Magnetic moments of Lu2CoGe4 (Cmcm)

The starting structure is that of Zr2CuGe4 (Cmcm), with Cu replaced by Co, and Zr replaced by Lu.

VASP relaxed the atoms and the lattice in PBE, with PBE PAW potentials (Co, Ge_d, Lu_3), a 520 eV cutoff, Gaussian smearing of 0.1 eV and 7×7×7 k-points along the computed cell's own vectors. The spins are collinear and spin–orbit coupling is left out, so no moment has an orbital part. An atom's moment is the part within a sphere round it, so the atoms' moments needn't add up to the cell's.

Computing times, on virtual CPUs of a shared server
Method | k-points | Work | Runs | Total CPU time
PBE (VASP) | 7×7×7 | 1 cell of 14 atoms, relaxed | 5 | 14 h
A total includes any relaxation, mostly from another method's geometry, and further runs for band edges, spin states, other properties or references, whose cells and meshes can differ.

The PBE formation energy is against the pure elements, each relaxed by the same method, and has no fitted corrections. In a test on known compounds, such values lay typically 0.05 eV per atom from measured enthalpies, and over 0.18 in one case of ten. It doesn't show whether the crystal is stable against other compounds.

Property | Method and value
Net spin moment of the 14-atom cell | PBE gives 0.00 μB
Formation energy | PBE gives −0.546 eV/atom
Volume | PBE gives 18.75 Å³ per atom

In PBE the state given has no atom with a moment of 0.1 μB or more, and no gap or one of under 0.1 eV. Its spins started with sizes of 2.5 μB on Co. The crystal was first relaxed from a start with parallel spins, and two other patterns of signs were then tried at that geometry. Both ended with much the same moments as the first. An order that wasn't tried may lie lower. The relaxation kept the symmetry of the atoms and their starting spins. Any distortions of under 0.02 Å were then averaged out.

The crystal is orthorhombic (Cmcm). Its 14-atom cell in POSCAR format:
Lu2CoGe4
1.0
0 0 -3.8945
-3.9505 0 0
-1.9753 17.0615 0
Co Ge Lu
2 8 4
Direct
0.75 0.2504 0.4992
0.25 0.7496 0.5008
0.25 0.8837 0.2326
0.75 0.1163 0.7674
0.25 0.2111 0.5779
0.75 0.7889 0.4221
0.75 0.525 0.9499
0.25 0.475 0.0501
0.75 0.3854 0.2291
0.25 0.6146 0.7709
0.25 0.3167 0.3667
0.75 0.6833 0.6333
0.25 0.0476 0.9047
0.75 0.9524 0.0953

Spin moments in μB, in the same order of atoms:
PBE: 0.00 0.00 0.00 0.00 0.00 0.00 0.00 0.00 0.00 0.00 0.00 0.00 0.00 0.00